Relaxed structures: CaCu2O3

In CaCu2O3, one Ca atom in 8 was replaced by Mg, K or Zr. All runs used one cell of 48 atoms, in which the atoms and the lattice relaxed.

Mg substituting for Ca in CaCu2O3 (Pmmn), 1 in 8, relaxed in r2SCAN:
{"group": "Amm2", "cell": {"a": 9.991, "b": 8.123, "c": 14.037}, "sites": [["Ca", "2a", 0, 0, 0.2763], ["Ca", "2a", 0, 0, 0.531], ["Ca", "2a", 0, 0, 0.7841], ["Ca", "4e", 0.5, 0.2462, 0.2176], ["Ca", "4e", 0.5, 0.2473, 0.9672], ["Cu", "4c", 0.3273, 0, 0.0874], ["Cu", "4c", 0.3309, 0, 0.3452], ["Cu", "4c", 0.3328, 0, 0.8419], ["Cu", "4c", 0.3358, 0, 0.591], ["Cu", "8f", 0.1609, 0.2492, 0.1533], ["Cu", "8f", 0.1619, 0.2469, 0.914], ["Mg", "2a", 0, 0, 0.0276], ["O", "2b", 0.5, 0, 0.0389], ["O", "2b", 0.5, 0, 0.2894], ["O", "2b", 0.5, 0, 0.5297], ["O", "2b", 0.5, 0, 0.7826], ["O", "4c", 0.1503, 0, 0.1341], ["O", "4c", 0.1597, 0, 0.4019], ["O", "4c", 0.1659, 0, 0.9056], ["O", "4c", 0.1682, 0, 0.6515], ["O", "4d", 0, 0.2335, 0.9811], ["O", "4d", 0, 0.2463, 0.7181], ["O", "8f", 0.3281, 0.2498, 0.3497], ["O", "8f", 0.3311, 0.2472, 0.5968]]}

Mg substituting for Ca in CaCu2O3 (Pmmn), 1 in 8, relaxed in PBEsol:
{"group": "Amm2", "cell": {"a": 9.896, "b": 8.105, "c": 14.114}, "sites": [["Ca", "2a", 0, 0, 0.277], ["Ca", "2a", 0, 0, 0.531], ["Ca", "2a", 0, 0, 0.7841], ["Ca", "4e", 0.5, 0.2468, 0.2176], ["Ca", "4e", 0.5, 0.2475, 0.9671], ["Cu", "4c", 0.3283, 0, 0.0871], ["Cu", "4c", 0.3318, 0, 0.3447], ["Cu", "4c", 0.3337, 0, 0.8419], ["Cu", "4c", 0.3364, 0, 0.5905], ["Cu", "8f", 0.1609, 0.2491, 0.1539], ["Cu", "8f", 0.1616, 0.2472, 0.9142], ["Mg", "2a", 0, 0, 0.0286], ["O", "2b", 0.5, 0, 0.0362], ["O", "2b", 0.5, 0, 0.287], ["O", "2b", 0.5, 0, 0.5279], ["O", "2b", 0.5, 0, 0.7811], ["O", "4c", 0.1511, 0, 0.1348], ["O", "4c", 0.1599, 0, 0.4016], ["O", "4c", 0.1661, 0, 0.9051], ["O", "4c", 0.1681, 0, 0.6512], ["O", "4d", 0, 0.234, 0.9819], ["O", "4d", 0, 0.2465, 0.7191], ["O", "8f", 0.3284, 0.2497, 0.3501], ["O", "8f", 0.3318, 0.2474, 0.5973]]}

K substituting for Ca in CaCu2O3 (Pmmn), 1 in 8, relaxed in r2SCAN:
{"group": "Amm2", "cell": {"a": 10.653, "b": 7.938, "c": 14.006}, "sites": [["Ca", "2a", 0, 0, 0.2842], ["Ca", "2a", 0, 0, 0.5217], ["Ca", "2a", 0, 0, 0.7749], ["Ca", "4e", 0.5, 0.2464, 0.7243], ["Ca", "4e", 0.5, 0.2481, 0.4775], ["Cu", "4c", 0.3327, 0, 0.6006], ["Cu", "4c", 0.3383, 0, 0.8486], ["Cu", "4c", 0.34, 0, 0.1058], ["Cu", "4c", 0.3402, 0, 0.349], ["Cu", "8f", 0.1654, 0.2481, 0.1538], ["Cu", "8f", 0.1682, 0.2489, 0.8938], ["K", "2a", 0, 0, 0.0297], ["O", "2b", 0.5, 0, 0.0505], ["O", "2b", 0.5, 0, 0.2963], ["O", "2b", 0.5, 0, 0.5588], ["O", "2b", 0.5, 0, 0.8021], ["O", "4c", 0.1629, 0, 0.6397], ["O", "4c", 0.1702, 0, 0.8835], ["O", "4c", 0.1777, 0, 0.3961], ["O", "4c", 0.1816, 0, 0.1616], ["O", "4d", 0, 0.2271, 0.4233], ["O", "4d", 0, 0.2461, 0.1972], ["O", "8f", 0.3341, 0.249, 0.1103], ["O", "8f", 0.3397, 0.2494, 0.8589]]}

K substituting for Ca in CaCu2O3 (Pmmn), 1 in 8, relaxed in PBEsol:
{"group": "Amm2", "cell": {"a": 10.338, "b": 7.977, "c": 14.353}, "sites": [["Ca", "2a", 0, 0, 0.2876], ["Ca", "2a", 0, 0, 0.5244], ["Ca", "2a", 0, 0, 0.776], ["Ca", "4e", 0.5, 0.2476, 0.4749], ["Ca", "4e", 0.5, 0.2478, 0.7216], ["Cu", "4c", 0.3334, 0, 0.598], ["Cu", "4c", 0.3392, 0, 0.8439], ["Cu", "4c", 0.341, 0, 0.3446], ["Cu", "4c", 0.3417, 0, 0.1023], ["Cu", "8f", 0.165, 0.2478, 0.1581], ["Cu", "8f", 0.1674, 0.2483, 0.8965], ["K", "2a", 0, 0, 0.0327], ["O", "2b", 0.5, 0, 0.0405], ["O", "2b", 0.5, 0, 0.2869], ["O", "2b", 0.5, 0, 0.5489], ["O", "2b", 0.5, 0, 0.7903], ["O", "4c", 0.162, 0, 0.6421], ["O", "4c", 0.1697, 0, 0.8849], ["O", "4c", 0.1773, 0, 0.3966], ["O", "4c", 0.1836, 0, 0.1637], ["O", "4d", 0, 0.2292, 0.4362], ["O", "4d", 0, 0.2443, 0.2088], ["O", "8f", 0.3341, 0.249, 0.1085], ["O", "8f", 0.3404, 0.2493, 0.8564]]}

Zr substituting for Ca in CaCu2O3 (Pmmn), 1 in 8, relaxed in r2SCAN:
{"group": "Amm2", "cell": {"a": 9.753, "b": 8.485, "c": 14.105}, "sites": [["Ca", "2a", 0, 0, 0.2232], ["Ca", "2a", 0, 0, 0.4739], ["Ca", "2a", 0, 0, 0.7286], ["Ca", "4e", 0.5, 0.2471, 0.5264], ["Ca", "4e", 0.5, 0.2478, 0.7765], ["Cu", "4c", 0.3322, 0, 0.9107], ["Cu", "4c", 0.3331, 0, 0.6557], ["Cu", "4c", 0.3349, 0, 0.1532], ["Cu", "4c", 0.3356, 0, 0.405], ["Cu", "8f", 0.1629, 0.2422, 0.3451], ["Cu", "8f", 0.1653, 0.2439, 0.5902], ["O", "2b", 0.5, 0, 0.2192], ["O", "2b", 0.5, 0, 0.4684], ["O", "2b", 0.5, 0, 0.7172], ["O", "2b", 0.5, 0, 0.9714], ["O", "4c", 0.1448, 0, 0.8713], ["O", "4c", 0.1573, 0, 0.0918], ["O", "4c", 0.1601, 0, 0.6016], ["O", "4c", 0.1652, 0, 0.3488], ["O", "4d", 0, 0.2393, 0.0192], ["O", "4d", 0, 0.2468, 0.2768], ["O", "8f", 0.3336, 0.2273, 0.9011], ["O", "8f", 0.3339, 0.2267, 0.1495], ["Zr", "2a", 0, 0, 0.9804]]}

Zr substituting for Ca in CaCu2O3 (Pmmn), 1 in 8, relaxed in PBEsol:
{"group": "Amm2", "cell": {"a": 9.692, "b": 8.457, "c": 14.091}, "sites": [["Ca", "2a", 0, 0, 0.2716], ["Ca", "2a", 0, 0, 0.5261], ["Ca", "2a", 0, 0, 0.777], ["Ca", "4e", 0.5, 0.2469, 0.4736], ["Ca", "4e", 0.5, 0.2476, 0.2234], ["Cu", "4c", 0.3324, 0, 0.0892], ["Cu", "4c", 0.3332, 0, 0.3446], ["Cu", "4c", 0.3352, 0, 0.8469], ["Cu", "4c", 0.3354, 0, 0.595], ["Cu", "8f", 0.1625, 0.2428, 0.6545], ["Cu", "8f", 0.1654, 0.2438, 0.4101], ["O", "2b", 0.5, 0, 0.0278], ["O", "2b", 0.5, 0, 0.2829], ["O", "2b", 0.5, 0, 0.5316], ["O", "2b", 0.5, 0, 0.7802], ["O", "4c", 0.1448, 0, 0.1292], ["O", "4c", 0.1574, 0, 0.9085], ["O", "4c", 0.1598, 0, 0.3982], ["O", "4c", 0.1648, 0, 0.6512], ["O", "4d", 0, 0.2394, 0.9805], ["O", "4d", 0, 0.2468, 0.7232], ["O", "8f", 0.334, 0.2277, 0.0988], ["O", "8f", 0.3343, 0.2271, 0.8506], ["Zr", "2a", 0, 0, 0.0198]]}
